Relaxed structures: AgBr

One point defect at a time was put into AgBr: Ag vacancy; Br vacancy; Cu interstitial. The perfect cell has 32 atoms. Its lattice was held, and the atoms relaxed.

AgBr (Fm-3m), relaxed in AM05 (SIESTA):
{"group": "Fm-3m", "cell": {"a": 5.7}, "sites": [["Ag", "4a", 0, 0, 0], ["Br", "4b", 0, 0, 0.5]]}

A neutral Ag vacancy in AgBr (Fm-3m), 32-atom cell, relaxed in r2SCAN (VASP):
{"group": "Im-3m", "cell": {"a": 11.565}, "sites": [["Ag", "6b", 0, 0, 0.5], ["Ag", "24h", 0, 0.2473, 0.2473], ["Br", "8c", 0.25, 0.25, 0.25], ["Br", "12d", 0, 0.25, 0.5], ["Br", "12e", 0, 0, 0.2562]]}

A neutral Ag vacancy in AgBr (Fm-3m), 32-atom cell, relaxed in AM05 (SIESTA):
{"group": "Im-3m", "cell": {"a": 11.4}, "sites": [["Ag", "6b", 0, 0, 0.5], ["Ag", "24h", 0, 0.2474, 0.2474], ["Br", "8c", 0.25, 0.25, 0.25], ["Br", "12d", 0, 0.25, 0.5], ["Br", "12e", 0, 0, 0.258]]}

A neutral Cu interstitial in AgBr (Fm-3m), 32-atom cell, relaxed in r2SCAN (VASP):
{"group": "I-43m", "cell": {"a": 11.565}, "sites": [["Ag", "8c", 0.1355, 0.1355, 0.1355], ["Ag", "24g", 0.124, 0.124, 0.6244], ["Br", "8c", 0.1264, 0.1264, 0.8736], ["Br", "24g", 0.1226, 0.3745, 0.6255], ["Cu", "2a", 0, 0, 0]]}

A neutral Cu interstitial in AgBr (Fm-3m), 32-atom cell, relaxed in AM05 (SIESTA):
{"group": "I-43m", "cell": {"a": 11.4}, "sites": [["Ag", "8c", 0.1399, 0.1399, 0.1399], ["Ag", "24g", 0.1275, 0.3576, 0.3576], ["Br", "8c", 0.1263, 0.1263, 0.8737], ["Br", "24g", 0.1139, 0.1139, 0.3806], ["Cu", "2a", 0, 0, 0]]}
